Relaxed structures: CoCuIn2

One point defect at a time was put into CoCuIn2: Co vacancy; In-on-Co antisite; In-on-Cu antisite. The perfect cell has 32 atoms. Its lattice was held, and the atoms relaxed.

CoCuIn2 (P4/mmm), spin-polarized, relaxed in r2SCAN:
{"group": "P4/mmm", "cell": {"a": 3.205, "c": 6.17}, "sites": [["Co", "1d", 0.5, 0.5, 0.5], ["Cu", "1c", 0.5, 0.5, 0], ["In", "2g", 0, 0, 0.2593]]}

A neutral Co vacancy in CoCuIn2 (P4/mmm), 32-atom cell, spin-polarized, relaxed in r2SCAN:
{"group": "I4/mmm", "cell": {"a": 6.41, "c": 24.679}, "sites": [["Co", "2a", 0, 0, 0], ["Co", "4c", 0, 0.5, 0], ["Co", "4d", 0, 0.5, 0.25], ["Co", "4e", 0, 0, 0.2536], ["Cu", "4e", 0, 0, 0.122], ["Cu", "4e", 0, 0, 0.3704], ["Cu", "8g", 0, 0.5, 0.1235], ["In", "16m", 0.2446, 0.2446, 0.4405], ["In", "16m", 0.2457, 0.2457, 0.1897]]}

A neutral Co vacancy in CoCuIn2 (P4/mmm), 32-atom cell, spin-polarized, relaxed in PBEsol:
{"group": "I4/mmm", "cell": {"a": 6.225, "c": 25.505}, "sites": [["Co", "2b", 0, 0, 0.5], ["Co", "4c", 0, 0.5, 0], ["Co", "4d", 0, 0.5, 0.25], ["Co", "4e", 0, 0, 0.2437], ["Cu", "4e", 0, 0, 0.1288], ["Cu", "4e", 0, 0, 0.3794], ["Cu", "8g", 0, 0.5, 0.1228], ["In", "16m", 0.2439, 0.2439, 0.0586], ["In", "16m", 0.2439, 0.2439, 0.3102]]}

A neutral In-on-Co antisite in CoCuIn2 (P4/mmm), 32-atom cell, spin-polarized, relaxed in r2SCAN:
{"group": "I4/mmm", "cell": {"a": 6.41, "c": 24.679}, "sites": [["Co", "2a", 0, 0, 0], ["Co", "4c", 0, 0.5, 0], ["Co", "4d", 0, 0.5, 0.25], ["Co", "4e", 0, 0, 0.2484], ["Cu", "4e", 0, 0, 0.1357], ["Cu", "4e", 0, 0, 0.3749], ["Cu", "8g", 0, 0.5, 0.1273], ["In", "2b", 0, 0, 0.5], ["In", "16m", 0.2356, 0.2356, 0.0649], ["In", "16m", 0.2459, 0.2459, 0.3092]]}

A neutral In-on-Co antisite in CoCuIn2 (P4/mmm), 32-atom cell, spin-polarized, relaxed in PBEsol:
{"group": "I4/mmm", "cell": {"a": 6.225, "c": 25.505}, "sites": [["Co", "2b", 0, 0, 0.5], ["Co", "4c", 0, 0.5, 0], ["Co", "4d", 0, 0.5, 0.25], ["Co", "4e", 0, 0, 0.2522], ["Cu", "4e", 0, 0, 0.1242], ["Cu", "4e", 0, 0, 0.3642], ["Cu", "8g", 0, 0.5, 0.1277], ["In", "2a", 0, 0, 0], ["In", "16m", 0.2363, 0.2363, 0.4352], ["In", "16m", 0.2454, 0.2454, 0.1914]]}

A neutral In-on-Cu antisite in CoCuIn2 (P4/mmm), 32-atom cell, spin-polarized, relaxed in r2SCAN (doubtful: the result may have an error that comes from the set-up or the analysis):
{"group": "I4/mmm", "cell": {"a": 6.41, "c": 24.679}, "sites": [["Co", "4e", 0, 0, 0.133], ["Co", "4e", 0, 0, 0.3806], ["Co", "8g", 0, 0.5, 0.1265], ["Cu", "2a", 0, 0, 0], ["Cu", "4c", 0, 0.5, 0], ["Cu", "4d", 0, 0.5, 0.25], ["Cu", "4e", 0, 0, 0.246], ["In", "2b", 0, 0, 0.5], ["In", "16m", 0.2374, 0.2374, 0.0679], ["In", "16m", 0.2441, 0.2441, 0.3133]]}

A neutral In-on-Cu antisite in CoCuIn2 (P4/mmm), 32-atom cell, spin-polarized, relaxed in PBEsol (doubtful: the result may have an error that comes from the set-up or the analysis):
{"group": "I4/mmm", "cell": {"a": 6.225, "c": 25.505}, "sites": [["Co", "4e", 0, 0, 0.1189], ["Co", "4e", 0, 0, 0.3659], ["Co", "8g", 0, 0.5, 0.1274], ["Cu", "2b", 0, 0, 0.5], ["Cu", "4c", 0, 0.5, 0], ["Cu", "4d", 0, 0.5, 0.25], ["Cu", "4e", 0, 0, 0.2558], ["In", "2a", 0, 0, 0], ["In", "16m", 0.2381, 0.2381, 0.431], ["In", "16m", 0.2423, 0.2423, 0.1866]]}
